Relaxed structures: TaV2

In TaV2, one Ta atom in 8 was replaced by Mg, Ca or Sb. All runs used one cell of 24 atoms, in which the atoms and the lattice relaxed.

TaV2 (Fd-3m), relaxed in TM (VASP):
{"group": "Fd-3m", "origin": 2, "cell": {"a": 7.102}, "sites": [["Ta", "8b", 0.125, 0.125, 0.625], ["V", "16c", 0, 0, 0]]}

Mg substituting for Ta in TaV2 (Fd-3m), 1 in 8, relaxed in r2SCAN (our DFT code):
{"group": "P-43m", "cell": {"a": 7.13}, "sites": [["Mg", "1a", 0, 0, 0], ["Ta", "3c", 0, 0.5, 0.5], ["Ta", "4e", 0.2547, 0.2547, 0.7453], ["V", "4e", 0.3748, 0.3748, 0.3748], ["V", "12i", 0.1286, 0.1286, 0.3832]]}

Mg substituting for Ta in TaV2 (Fd-3m), 1 in 8, relaxed in PBEsol (our DFT code):
{"group": "P-43m", "cell": {"a": 7.073}, "sites": [["Mg", "1a", 0, 0, 0], ["Ta", "3c", 0, 0.5, 0.5], ["Ta", "4e", 0.2542, 0.2542, 0.7458], ["V", "4e", 0.3748, 0.3748, 0.3748], ["V", "12i", 0.1274, 0.1274, 0.3807]]}

Mg substituting for Ta in TaV2 (Fd-3m), 1 in 8, relaxed in r2SCAN+SOC (our DFT code):
{"group": "P-43m", "cell": {"a": 7.126}, "sites": [["Mg", "1a", 0, 0, 0], ["Ta", "3c", 0, 0.5, 0.5], ["Ta", "4e", 0.2547, 0.2547, 0.7453], ["V", "4e", 0.3748, 0.3748, 0.3748], ["V", "12i", 0.1286, 0.1286, 0.3829]]}

Mg substituting for Ta in TaV2 (Fd-3m), 1 in 8, relaxed in TM (VASP):
{"group": "P-43m", "cell": {"a": 7.122}, "sites": [["Mg", "1a", 0, 0, 0], ["Ta", "3c", 0, 0.5, 0.5], ["Ta", "4e", 0.2546, 0.2546, 0.7454], ["V", "4e", 0.3748, 0.3748, 0.3748], ["V", "12i", 0.1272, 0.1272, 0.3808]]}

Mg substituting for Ta in TaV2 (Fd-3m), 1 in 8, relaxed in HSE06 (our DFT code):
{"group": "P-43m", "cell": {"a": 7.116}, "sites": [["Mg", "1a", 0, 0, 0], ["Ta", "3c", 0, 0.5, 0.5], ["Ta", "4e", 0.255, 0.255, 0.745], ["V", "4e", 0.3749, 0.3749, 0.3749], ["V", "12i", 0.1304, 0.1304, 0.3867]]}

Mg substituting for Ta in TaV2 (Fd-3m), 1 in 8, relaxed in HISS (our DFT code):
{"group": "P-43m", "cell": {"a": 7.101}, "sites": [["Mg", "1a", 0, 0, 0], ["Ta", "3c", 0, 0.5, 0.5], ["Ta", "4e", 0.255, 0.255, 0.745], ["V", "4e", 0.3749, 0.3749, 0.3749], ["V", "12i", 0.1311, 0.1311, 0.3885]]}

Ca substituting for Ta in TaV2 (Fd-3m), 1 in 8, relaxed in r2SCAN (our DFT code):
{"group": "P-43m", "cell": {"a": 7.182}, "sites": [["Ca", "1a", 0, 0, 0], ["Ta", "3c", 0, 0.5, 0.5], ["Ta", "4e", 0.2585, 0.2585, 0.7415], ["V", "4e", 0.3754, 0.3754, 0.3754], ["V", "12i", 0.1322, 0.1322, 0.3874]]}

Ca substituting for Ta in TaV2 (Fd-3m), 1 in 8, relaxed in PBEsol (our DFT code):
{"group": "P-43m", "cell": {"a": 7.115}, "sites": [["Ca", "1a", 0, 0, 0], ["Ta", "3c", 0, 0.5, 0.5], ["Ta", "4e", 0.2573, 0.2573, 0.7427], ["V", "4e", 0.3752, 0.3752, 0.3752], ["V", "12i", 0.1302, 0.1302, 0.3847]]}

Ca substituting for Ta in TaV2 (Fd-3m), 1 in 8, relaxed in r2SCAN+SOC (our DFT code):
{"group": "P-43m", "cell": {"a": 7.178}, "sites": [["Ca", "1a", 0, 0, 0], ["Ta", "3c", 0, 0.5, 0.5], ["Ta", "4e", 0.2582, 0.2582, 0.7418], ["V", "4e", 0.3754, 0.3754, 0.3754], ["V", "12i", 0.1322, 0.1322, 0.3874]]}

Ca substituting for Ta in TaV2 (Fd-3m), 1 in 8, relaxed in TM (VASP):
{"group": "P-43m", "cell": {"a": 7.174}, "sites": [["Ca", "1a", 0, 0, 0], ["Ta", "3c", 0, 0.5, 0.5], ["Ta", "4e", 0.2579, 0.2579, 0.7421], ["V", "4e", 0.3753, 0.3753, 0.3753], ["V", "12i", 0.131, 0.131, 0.3862]]}

Ca substituting for Ta in TaV2 (Fd-3m), 1 in 8, relaxed in HSE06 (our DFT code):
{"group": "P-43m", "cell": {"a": 7.171}, "sites": [["Ca", "1a", 0, 0, 0], ["Ta", "3c", 0, 0.5, 0.5], ["Ta", "4e", 0.2585, 0.2585, 0.7415], ["V", "4e", 0.3753, 0.3753, 0.3753], ["V", "12i", 0.1343, 0.1343, 0.3904]]}

Ca substituting for Ta in TaV2 (Fd-3m), 1 in 8, relaxed in HISS (our DFT code):
{"group": "P-43m", "cell": {"a": 7.158}, "sites": [["Ca", "1a", 0, 0, 0], ["Ta", "3c", 0, 0.5, 0.5], ["Ta", "4e", 0.258, 0.258, 0.742], ["V", "4e", 0.375, 0.375, 0.375], ["V", "12i", 0.135, 0.135, 0.3919]]}

Sb substituting for Ta in TaV2 (Fd-3m), 1 in 8, relaxed in r2SCAN (our DFT code):
{"group": "P-43m", "cell": {"a": 7.109}, "sites": [["Sb", "1a", 0, 0, 0], ["Ta", "3c", 0, 0.5, 0.5], ["Ta", "4e", 0.2546, 0.2546, 0.7454], ["V", "4e", 0.3738, 0.3738, 0.3738], ["V", "12i", 0.1256, 0.1256, 0.3779]]}

Sb substituting for Ta in TaV2 (Fd-3m), 1 in 8, relaxed in PBEsol (our DFT code):
{"group": "P-43m", "cell": {"a": 7.057}, "sites": [["Sb", "1a", 0, 0, 0], ["Ta", "3c", 0, 0.5, 0.5], ["Ta", "4e", 0.2538, 0.2538, 0.7462], ["V", "4e", 0.374, 0.374, 0.374], ["V", "12i", 0.1253, 0.1253, 0.3772]]}

Sb substituting for Ta in TaV2 (Fd-3m), 1 in 8, relaxed in r2SCAN+SOC (our DFT code):
{"group": "P-43m", "cell": {"a": 7.105}, "sites": [["Sb", "1a", 0, 0, 0], ["Ta", "3c", 0, 0.5, 0.5], ["Ta", "4e", 0.2543, 0.2543, 0.7457], ["V", "4e", 0.3739, 0.3739, 0.3739], ["V", "12i", 0.1255, 0.1255, 0.3777]]}

Sb substituting for Ta in TaV2 (Fd-3m), 1 in 8, relaxed in TM (VASP):
{"group": "P-43m", "cell": {"a": 7.104}, "sites": [["Sb", "1a", 0, 0, 0], ["Ta", "3c", 0, 0.5, 0.5], ["Ta", "4e", 0.2535, 0.2535, 0.7465], ["V", "4e", 0.3744, 0.3744, 0.3744], ["V", "12i", 0.1254, 0.1254, 0.3766]]}

Sb substituting for Ta in TaV2 (Fd-3m), 1 in 8, relaxed in HSE06 (our DFT code):
{"group": "P-43m", "cell": {"a": 7.087}, "sites": [["Sb", "1a", 0, 0, 0], ["Ta", "3c", 0, 0.5, 0.5], ["Ta", "4e", 0.2561, 0.2561, 0.7439], ["V", "4e", 0.3732, 0.3732, 0.3732], ["V", "12i", 0.1256, 0.1256, 0.378]]}

Sb substituting for Ta in TaV2 (Fd-3m), 1 in 8, relaxed in HISS (our DFT code):
{"group": "P-43m", "cell": {"a": 7.071}, "sites": [["Sb", "1a", 0, 0, 0], ["Ta", "3c", 0, 0.5, 0.5], ["Ta", "4e", 0.2566, 0.2566, 0.7434], ["V", "4e", 0.3733, 0.3733, 0.3733], ["V", "12i", 0.1264, 0.1264, 0.379]]}
